Crystal record: CdNbPt2 (P4/mmm)

CdNbPt2 was derived from MgNbPt2 (P4/mmm) by replacing Mg by Cd.

Method
r2SCAN: meta-GGA DFT (our DFT code), gave the structure
HSE06: hybrid DFT (our DFT code), relaxed for itself
PET-OMAD-S: machine-learned potential, relaxed for itself
r2SCAN-L: meta-GGA DFT (VASP), relaxed for itself

Computing times, on virtual CPUs of a shared AMD EPYC server
Method | k-points | One run
r2SCAN (our DFT code) | 13×13×5 | 28 s on 1 CPU
r2SCAN (VASP) | 13×13×5 | not given
r2SCAN-L (VASP) | 13×13×5 | not given
LAK (VASP) | 13×13×5 | not given
HSE06 (our DFT code) | 11×11×4 | 33 s on 4 CPUs
PET-OMAD-S | n/a | under 1 s on 1 CPU
PBEsol+DMFT (w2dynamics) | 18×18×6 | not given
One run is the wall time to compute the 4-atom cell from scratch, at fixed geometry with those k-points, plus any analysis of its bands, orbitals and charges, which differs between methods. DMFT's k-points and times are for primitive cells, which can have fewer atoms, and one run covers its bands and all the iterations of its loop.

HSE06 tends to make a metal's bands too wide and its moments too large, so a GGA is often nearer to measurement. r2SCAN-L is an orbital-free form of r2SCAN, which takes the density's Laplacian in place of the kinetic energy density. The density of states is a broadened average over interpolated bands, and can be 20% or more from the value at the Fermi level itself.

Structure
data_CdNbPt2
_symmetry_space_group_name_H-M 'P4/mmm'
_symmetry_Int_Tables_number 123
_cell_length_a 2.88
_cell_length_b 2.88
_cell_length_c 8.017
_cell_angle_alpha 90
_cell_angle_beta 90
_cell_angle_gamma 90
loop_
_atom_site_label
_atom_site_fract_x
_atom_site_fract_y
_atom_site_fract_z
Cd1 0 0 0
Nb1 0 0 0.5
Pt1 0.5 0.5 0.2609

Properties
Property | r2SCAN | HSE06 | PET-OMAD-S | r2SCAN-L
Formation energy (eV/atom) | −0.607 | −0.663 | −0.516 | −0.554
Volume per atom (Å³) | 16.63 | 16.55 | 16.40 | 17.00
Bulk modulus (GPa) | n/a | 185 | 164 | n/a
Density of states at E_F (states/eV per atom) | 0.38 | 0.29 | n/a | 0.42
Shear modulus (GPa) | n/a | 85 | 61 | n/a
Debye temperature from elasticity (K) | n/a | 311 | 264 | n/a
Highest phonon at Γ (cm⁻¹) | 226 | 232 | 216 | n/a

It has no band gap in r2SCAN, and the states at the Fermi level are mainly Nb d and Pt d. It has none in HSE06 either. Local-orbital rev-vdW-DF2 in the program CP2K has no result, as it failed a test of convergence. Dynamical mean-field theory (PBEsol+DMFT in w2dynamics; U = 3 eV and J = 0.48 eV on Nb d) describes the paramagnet at 600 K. Such results depend on U and J. The paramagnet is a Fermi liquid. It has a mass enhancement of 1.1 and no large unscreened d moment.

Stability
At 0 K, r2SCAN finds no imaginary vibration at the zone centre.